Relaxed structures: Sn2PtS2Se4

In Sn2PtS2Se4, a fraction x of the Sn atoms was replaced by Hf. Every composition used one cell of 9 atoms with 2 of these sites, and the atoms and the lattice relaxed.

Sn2PtS2Se4 (Cm), relaxed in r2SCAN+D3(BJ) (VASP):
{"group": "Cm", "cell": {"a": 13.531, "b": 3.732, "c": 8.77, "beta": 104.44}, "sites": [["Pt", "2a", 0.3364, 0, 0.6679], ["S", "2a", 0.1893, 0, 0.1363], ["S", "2a", 0.3118, 0.5, 0.8328], ["Se", "2a", 0.0248, 0.5, 0.7968], ["Se", "2a", 0.1484, 0, 0.5423], ["Se", "2a", 0.3639, 0.5, 0.4913], ["Se", "2a", 0.4628, 0, 0.2027], ["Sn", "2a", 0.1656, 0.5, 0.3304], ["Sn", "2a", 0.497, 0.5, 0.9994]]}

Sn2PtS2Se4 (Cm), relaxed in rev-vdW-DF2 (VASP):
{"group": "Cm", "cell": {"a": 13.265, "b": 3.773, "c": 8.695, "beta": 102.22}, "sites": [["Pt", "2a", 0.3364, 0, 0.6683], ["S", "2a", 0.192, 0, 0.1293], ["S", "2a", 0.3079, 0.5, 0.834], ["Se", "2a", 0.0272, 0.5, 0.7941], ["Se", "2a", 0.1463, 0, 0.5451], ["Se", "2a", 0.3684, 0.5, 0.4902], ["Se", "2a", 0.4593, 0, 0.21], ["Sn", "2a", 0.1671, 0.5, 0.3286], ["Sn", "2a", 0.4953, 0.5, 0.0005]]}

HfSnPtS2Se4 (Cm), relaxed in rev-vdW-DF2 (VASP):
{"group": "Cm", "cell": {"a": 13.69, "b": 3.72, "c": 8.465, "beta": 104.77}, "sites": [["Hf", "2a", 0.4834, 0.5, 0.9795], ["Pt", "2a", 0.3402, 0, 0.6823], ["S", "2a", 0.1841, 0, 0.1204], ["S", "2a", 0.3011, 0.5, 0.851], ["Se", "2a", 0.0352, 0.5, 0.7965], ["Se", "2a", 0.1541, 0, 0.5485], ["Se", "2a", 0.3697, 0.5, 0.4977], ["Se", "2a", 0.4638, 0, 0.2024], ["Sn", "2a", 0.1684, 0.5, 0.3216]]}

Hf2PtS2Se4 (Cm), relaxed in rev-vdW-DF2 (VASP):
{"group": "Cm", "cell": {"a": 13.777, "b": 3.683, "c": 8.51, "beta": 106.85}, "sites": [["Hf", "2a", 0.1632, 0.5, 0.3182], ["Hf", "2a", 0.4876, 0.5, 0.9792], ["Pt", "2a", 0.3406, 0, 0.6832], ["S", "2a", 0.1885, 0, 0.1348], ["S", "2a", 0.3039, 0.5, 0.8505], ["Se", "2a", 0.036, 0.5, 0.7962], ["Se", "2a", 0.1501, 0, 0.5429], ["Se", "2a", 0.3652, 0.5, 0.4939], ["Se", "2a", 0.4649, 0, 0.201]]}
